TiMnRhGe (F-43m)

The starting structure is a calculated one from the Open Quantum Materials Database.

How was it computed?
We optimised the atoms and lattice with plane-wave PBEsol in our DFT code, keeping the symmetry. We then ran the hybrid HSE06 (our DFT code) and r2SCAN (VASP) on the result. For comparison we relaxed it with the machine-learned potential PET-OMat-S.

Computing times, on virtual CPUs of a shared AMD EPYC server
Method | k-points | One run
PBEsol (our DFT code) | 8×8×8 | 11 s on 1 CPU
r2SCAN (VASP) | 8×8×8 | not given
r2SCAN (our DFT code) | 8×8×8 | 13 s on 1 CPU
HSE06 (our DFT code) | 4×4×4 | 26 s on 1 CPU
HSE06 (VASP) | 5×5×5 | not given
PET-OMat-S | n/a | under 1 s on 1 CPU
PBEsol+DMFT (w2dynamics) | 10×10×10 | not given
One run is the wall time to compute the 4-atom cell from scratch, at fixed geometry with those k-points, plus any analysis of its bands, orbitals and charges, which differs between methods. Semilocal runs correct the energies, forces and stresses of HSE06 (our DFT code) for a coarse k-mesh, and a single run's time leaves them out. DMFT's k-points and times are for primitive cells, which can have fewer atoms, and one run covers its bands and all the iterations of its loop.

The properties listed below are for a state with no moment on Mn. The formation energy's elemental references include antiferromagnetic fcc Mn. The HSE06 k-mesh is coarse, which can put its gap about 0.1 eV off.

Where are the atoms?
The crystal is cubic (F-43m). Its primitive cell in extended XYZ format, in Å:
4
Lattice="0 2.9553 2.9553 2.9553 0 2.9553 2.9553 2.9553 0" pbc="T T T"
Ti 0 0 0
Mn 4.433 4.433 4.433
Ge 2.955 2.955 2.955
Rh 1.478 1.478 1.478

What does the calculation predict?
Property | Method and value
Band gap (eV) | PBEsol gives 0.17, HSE06 gives 1.05, r2SCAN gives 0.43
Formation energy (eV/atom) | PBEsol gives −0.625, PET-OMat-S gives −0.586
Volume per atom (Å³) | PBEsol gives 12.90, PET-OMat-S gives 13.39
Bulk modulus (GPa) | PBEsol gives 228, PET-OMat-S gives 191
Harmonic-mean electron mass (m_e) | HSE06 gives 3.574, r2SCAN gives 3.073
Harmonic-mean hole mass (m_e) | HSE06 gives 0.36, r2SCAN gives 0.32
Shear modulus (GPa) | PBEsol gives 108, PET-OMat-S gives 103
Debye temperature from elasticity (K) | PBEsol gives 493, PET-OMat-S gives 482
Highest TO phonon at Γ (cm⁻¹) | PBEsol gives 261, PET-OMat-S gives 251

The PBEsol gap is so narrow that the bands may be crossed or inverted. Dynamical mean-field theory (PBEsol+DMFT in w2dynamics; U = 6 eV and J = 0.76 eV on Mn d; U = 4.5 eV and J = 0.67 eV on Rh d; U = 3.7 eV and J = 0.57 eV on Ti d) describes the paramagnet at 600 K. Such results depend on U and J. The paramagnet is a semimetal, or has a gap too narrow to survive at this temperature. It has no large unscreened d moment.

What is known of its stability?
At 0 K, PBEsol finds no imaginary vibration at the zone centre.